Orthorhombic Au3GaTe2Se2 from first principles

Au3GaTe2Se2 was modelled from Ag3GaTe4 (I-42m) by replacing Ag by Au, then making a 1 + 1 superlattice of Te and Se (110) planes.

How was it computed?
We optimised the atoms and lattice with plane-wave r2SCAN in our DFT code, keeping the symmetry. We then ran the hybrid HSE06 (our DFT code) on the result. For comparison we relaxed it with PBEsol (our DFT code) and the machine-learned potential PET-OMat-S.

Computing times, on virtual CPUs of a shared AMD EPYC server
Method | k-points | One run
r2SCAN (our DFT code) | 7×7×7 | 3 min on 1 CPU
r2SCAN (GPAW) | 7×7×7 | not given
PBEsol (our DFT code) | 7×7×7 | 95 s on 1 CPU
OFR2 (VASP) | 7×7×7 | not given
r2SCAN+D4 (our DFT code) | 7×7×7 | 95 s on 1 CPU
HSE06 (our DFT code) | 7×7×7 | 85 s on 12 CPUs
PET-OMat-S | n/a | under 1 s on 1 CPU
One run is the wall time to compute the 8-atom cell from scratch, at fixed geometry with those k-points, plus any analysis of its bands, orbitals and charges, which differs between methods.

HSE06 tends to make a metal's bands too wide and its moments too large, so a GGA is often nearer to measurement. The density of states is a broadened average over interpolated bands, and can be 20% or more from the value at the Fermi level itself.

What does the calculation predict?
Method | Formation energy (eV/atom) | Volume per atom (Å³) | Bulk modulus (GPa) | Density of states within 0.4 eV of E_F (states/eV per atom)
r2SCAN | −0.134 | 27.37 | n/a | 0.46
HSE06 | n/a | n/a | n/a | 0.40
PBEsol | −0.078 | 26.80 | n/a | 0.45
PET-OMat-S | −0.149 | 28.21 | 57 | n/a

It has no band gap in r2SCAN, and the states at the Fermi level are mainly Te p and Au d. It has none in HSE06 either.

What is known of its stability?
At 0 K, PET-OMat-S finds no imaginary vibration in a supercell of 64 atoms.

Where are the atoms?
{"space_group": "Fmm2 (No. 42)", "abc_angstrom": [8.282, 8.614, 12.278], "angles": [90, 90, 90], "sites": [["Ga", "4a", 0, 0, 0.5085], ["Au", "4a", 0, 0, 0.0076], ["Au", "8b", 0.25, 0.25, 0.2407], ["Se", "8d", 0.2597, 0, 0.1226], ["Te", "8c", 0, 0.2473, 0.3787]]}